Relaxed structures: Ga3AlSe2S2

One point defect at a time was put into Ga3AlSe2S2: Al vacancy; Ga-on-Al antisite; Ga-on-Se antisite (site 1 of 2). The perfect cell has 32 atoms. Its lattice was held, and the atoms relaxed.

Ga3AlSe2S2 (P3m1), relaxed in r2SCAN+D3(BJ):
{"group": "P3m1", "cell": {"a": 3.663, "c": 15.86}, "sites": [["Al", "1c", "2/3", "1/3", 0.1631], ["Ga", "1a", 0, 0, 0.6809], ["Ga", "1a", 0, 0, 0.8341], ["Ga", "1c", "2/3", "1/3", 0.3195], ["S", "1a", 0, 0, 0.1016], ["S", "1c", "2/3", "1/3", 0.8993], ["Se", "1a", 0, 0, 0.3956], ["Se", "1c", "2/3", "1/3", 0.6059]]}

Ga3AlSe2S2 (P3m1), relaxed in rVV10:
{"group": "P3m1", "cell": {"a": 3.738, "c": 15.839}, "sites": [["Al", "1c", "2/3", "1/3", 0.8383], ["Ga", "1b", "1/3", "2/3", 0.1644], ["Ga", "1b", "1/3", "2/3", 0.3206], ["Ga", "1c", "2/3", "1/3", 0.6799], ["S", "1b", "1/3", "2/3", 0.8996], ["S", "1c", "2/3", "1/3", 0.0979], ["Se", "1b", "1/3", "2/3", 0.6018], ["Se", "1c", "2/3", "1/3", 0.3975]]}

A neutral Al vacancy in Ga3AlSe2S2 (P3m1), 32-atom cell, spin-polarized, relaxed in r2SCAN+D3(BJ):
{"group": "P3m1", "cell": {"a": 7.327, "c": 15.86}, "sites": [["Al", "3d", 0.0142, 0.5071, 0.8558], ["Ga", "1a", 0, 0, 0.6358], ["Ga", "1c", "2/3", "1/3", 0.162], ["Ga", "1c", "2/3", "1/3", 0.316], ["Ga", "3d", 0.1662, 0.3325, 0.162], ["Ga", "3d", 0.1671, 0.3343, 0.316], ["Ga", "3d", 0.5079, 0.0159, 0.6956], ["S", "1a", 0, 0, 0.0974], ["S", "1c", "2/3", "1/3", 0.902], ["S", "3d", 0.0004, 0.5002, 0.0979], ["S", "3d", 0.1565, 0.3129, 0.8877], ["Se", "1a", 0, 0, 0.3914], ["Se", "1c", "2/3", "1/3", 0.6077], ["Se", "3d", 0.1783, 0.3565, 0.6096], ["Se", "3d", 0.5001, 0.0003, 0.3918]]}

A neutral Al vacancy in Ga3AlSe2S2 (P3m1), 32-atom cell, spin-polarized, relaxed in rVV10:
{"group": "P3m1", "cell": {"a": 7.477, "c": 15.839}, "sites": [["Al", "3d", 0.0167, 0.5083, 0.8585], ["Ga", "1a", 0, 0, 0.6274], ["Ga", "1c", "2/3", "1/3", 0.1609], ["Ga", "1c", "2/3", "1/3", 0.3178], ["Ga", "3d", 0.1661, 0.3322, 0.1605], ["Ga", "3d", 0.1674, 0.3348, 0.3178], ["Ga", "3d", 0.5075, 0.0151, 0.6956], ["S", "1a", 0, 0, 0.0943], ["S", "1c", "2/3", "1/3", 0.9019], ["S", "3d", 0.0001, 0.5001, 0.0953], ["S", "3d", 0.1578, 0.3156, 0.8914], ["Se", "1a", 0, 0, 0.3947], ["Se", "1c", "2/3", "1/3", 0.6058], ["Se", "3d", 0.1796, 0.3592, 0.6048], ["Se", "3d", 0.5003, 0.0005, 0.3956]]}

A neutral Ga-on-Al antisite in Ga3AlSe2S2 (P3m1), 32-atom cell, relaxed in r2SCAN+D3(BJ):
{"group": "P3m1", "cell": {"a": 7.327, "c": 15.86}, "sites": [["Al", "3d", 0.0013, 0.5007, 0.839], ["Ga", "1a", 0, 0, 0.6747], ["Ga", "1a", 0, 0, 0.8284], ["Ga", "1c", "2/3", "1/3", 0.1658], ["Ga", "1c", "2/3", "1/3", 0.3191], ["Ga", "3d", 0.1665, 0.333, 0.1659], ["Ga", "3d", 0.1666, 0.3333, 0.3191], ["Ga", "3d", 0.5012, 0.0024, 0.6825], ["S", "1a", 0, 0, 0.1007], ["S", "1c", "2/3", "1/3", 0.8991], ["S", "3d", 0.0001, 0.5, 0.1009], ["S", "3d", 0.166, 0.332, 0.8984], ["Se", "1a", 0, 0, 0.3943], ["Se", "1c", "2/3", "1/3", 0.6045], ["Se", "3d", 0.1685, 0.337, 0.6047], ["Se", "3d", 0.5, 0, 0.3942]]}

A neutral Ga-on-Al antisite in Ga3AlSe2S2 (P3m1), 32-atom cell, relaxed in rVV10:
{"group": "P3m1", "cell": {"a": 7.477, "c": 15.839}, "sites": [["Al", "3d", 0.0022, 0.5011, 0.8411], ["Ga", "1a", 0, 0, 0.6712], ["Ga", "1a", 0, 0, 0.8281], ["Ga", "1c", "2/3", "1/3", 0.1644], ["Ga", "1c", "2/3", "1/3", 0.3206], ["Ga", "3d", 0.1664, 0.3329, 0.1642], ["Ga", "3d", 0.1666, 0.3332, 0.3204], ["Ga", "3d", 0.5014, 0.0029, 0.6825], ["S", "1a", 0, 0, 0.0977], ["S", "1c", "2/3", "1/3", 0.9003], ["S", "3d", 0.1669, 0.3337, 0.9002], ["S", "3d", 0.5, 0, 0.0981], ["Se", "1a", 0, 0, 0.3976], ["Se", "1c", "2/3", "1/3", 0.6022], ["Se", "3d", 0.0001, 0.5, 0.3975], ["Se", "3d", 0.1693, 0.3387, 0.6019]]}

A neutral Ga-on-Se antisite (site 1 of 2) in Ga3AlSe2S2 (P3m1), 32-atom cell, spin-polarized, relaxed in r2SCAN+D3(BJ):
{"group": "P3m1", "cell": {"a": 7.327, "c": 15.86}, "sites": [["Al", "1b", "1/3", "2/3", 0.8361], ["Al", "3d", 0.3446, 0.1723, 0.835], ["Ga", "1a", 0, 0, 0.1653], ["Ga", "1a", 0, 0, 0.3184], ["Ga", "1a", 0, 0, 0.6355], ["Ga", "1b", "1/3", "2/3", 0.6784], ["Ga", "3d", 0.3642, 0.1821, 0.6795], ["Ga", "3d", 0.5004, 0.0008, 0.3198], ["Ga", "3d", 0.5005, 0.0011, 0.1663], ["S", "1a", 0, 0, 0.8889], ["S", "1b", "1/3", "2/3", 0.1022], ["S", "3d", 0.0035, 0.5017, 0.8994], ["S", "3d", 0.3335, 0.1668, 0.1007], ["Se", "1b", "1/3", "2/3", 0.3941], ["Se", "3d", 0.0038, 0.5019, 0.5979], ["Se", "3d", 0.3316, 0.1658, 0.395]]}

A neutral Ga-on-Se antisite (site 1 of 2) in Ga3AlSe2S2 (P3m1), 32-atom cell, spin-polarized, relaxed in rVV10:
{"group": "P3m1", "cell": {"a": 7.477, "c": 15.839}, "sites": [["Al", "1c", "2/3", "1/3", 0.8374], ["Al", "3d", 0.1626, 0.3253, 0.8361], ["Ga", "1b", "1/3", "2/3", 0.164], ["Ga", "1b", "1/3", "2/3", 0.3202], ["Ga", "1b", "1/3", "2/3", 0.6197], ["Ga", "1c", "2/3", "1/3", 0.6778], ["Ga", "3d", 0.1559, 0.3117, 0.6775], ["Ga", "3d", 0.332, 0.166, 0.1658], ["Ga", "3d", 0.3324, 0.1662, 0.3226], ["S", "1b", "1/3", "2/3", 0.8922], ["S", "1c", "2/3", "1/3", 0.1008], ["S", "3d", 0.1665, 0.333, 0.0987], ["S", "3d", 0.3362, 0.1681, 0.8999], ["Se", "1c", "2/3", "1/3", 0.3985], ["Se", "3d", 0.1682, 0.3364, 0.3997], ["Se", "3d", 0.3363, 0.1682, 0.5961]]}
